Relaxed structures: TiPdAlAs

A uniaxial stress strained TiPdAlAs along [010]. Positive strain is tensile. Indices refer to the conventional cell of the ordered crystal (Pmn21). The atoms and the rest of the lattice relaxed, so that the only stress is the imposed one.

TiPdAlAs (Pmn21), -0.8% uniaxial strain along [010], relaxed in PBE (VASP):
{"group": "Pmn2_1", "cell": {"a": 3.599, "b": 5.778, "c": 6.558}, "sites": [["Al", "2a", 0, 0.3991, 0.0742], ["As", "2a", 0, 0.9079, 0.4287], ["Pd", "2a", 0, 0.7376, 0.8196], ["Ti", "2a", 0, 0.2489, 0.6775]]}

TiPdAlAs (Pmn21), +0.8% uniaxial strain along [010], relaxed in PBE (VASP):
{"group": "Pmn2_1", "cell": {"a": 3.577, "b": 5.871, "c": 6.529}, "sites": [["Al", "2a", 0, 0.4026, 0.0733], ["As", "2a", 0, 0.9066, 0.4306], ["Pd", "2a", 0, 0.7374, 0.8194], ["Ti", "2a", 0, 0.2464, 0.6767]]}

TiPdAlAs (Pmn21), +1.6% uniaxial strain along [010], relaxed in PBE (VASP):
{"group": "Pmn2_1", "cell": {"a": 3.567, "b": 5.917, "c": 6.515}, "sites": [["Al", "2a", 0, 0.4042, 0.0729], ["As", "2a", 0, 0.906, 0.4315], ["Pd", "2a", 0, 0.7372, 0.8193], ["Ti", "2a", 0, 0.2451, 0.6763]]}

TiPdAlAs (Pmn21), +1.6% uniaxial strain along [010], other dimensions held, relaxed in PBE (VASP):
{"group": "Pmn2_1", "cell": {"a": 3.588, "b": 5.917, "c": 6.543}, "sites": [["Al", "2a", 0, 0.4039, 0.0731], ["As", "2a", 0, 0.9063, 0.4312], ["Pd", "2a", 0, 0.7361, 0.8188], ["Ti", "2a", 0, 0.2449, 0.6768]]}
